Relaxed structures: Cu3Sb

Films of Cu3Sb with (100) faces were cut to different thicknesses. Each has the bulk's composition, and bare surfaces. The in-plane lattice was held at the bulk's, and all atoms relaxed.

Cu3Sb (Pmmn), relaxed in PBE:
{"group": "Pmmn", "origin": 2, "cell": {"a": 4.27, "b": 5.475, "c": 5.19}, "sites": [["Cu", "2b", 0.25, 0.75, 0.2765], ["Cu", "4e", 0.25, 0.0039, 0.8558], ["Sb", "2a", 0.25, 0.25, 0.3476]]}

The (100) surface of Cu3Sb (Pmmn), 4.3 Å film, relaxed in PBE:
8
Lattice="5.4749 0 0 0 5.192 0 0 0 15.1394" pbc="T T F"
Sb 2.737 1.575 6.241
Cu 0 1.997 6.642
Cu 1.37 4.325 6.662
Cu 4.105 4.325 6.662
Cu 1.368 0.867 8.477
Cu 4.107 0.867 8.477
Cu 2.737 3.195 8.498
Sb 0 3.617 8.899

The (100) surface of Cu3Sb (Pmmn), 6.4 Å film, relaxed in PBE:
12
Lattice="5.4749 0 0 0 5.192 0 0 0 17.2788" pbc="T T F"
Sb 2.737 1.783 6.185
Cu 0 1.391 6.628
Cu 1.468 4.493 6.746
Cu 4.007 4.493 6.746
Cu 1.496 0.973 8.639
Cu 3.979 0.973 8.639
Cu 2.737 3.249 8.639
Sb 0 3.382 8.639
Cu 1.468 4.493 10.533
Cu 4.007 4.493 10.533
Cu 0 1.391 10.651
Sb 2.737 1.783 11.094

The (100) surface of Cu3Sb (Pmmn), 8.6 Å film, relaxed in PBE:
16
Lattice="5.4749 0 0 0 5.192 0 0 0 19.4182" pbc="T T F"
Sb 2.737 1.753 6.342
Cu 0 1.393 6.646
Cu 1.453 4.51 6.638
Cu 4.022 4.51 6.638
Sb 0 3.371 8.52
Cu 1.449 0.828 8.713
Cu 4.026 0.828 8.713
Cu 2.737 3.587 8.685
Cu 0 1.605 10.733
Cu 1.288 4.364 10.705
Cu 4.187 4.364 10.705
Sb 2.737 1.821 10.899
Cu 1.284 0.682 12.78
Cu 4.191 0.682 12.78
Cu 2.737 3.799 12.772
Sb 0 3.439 13.076
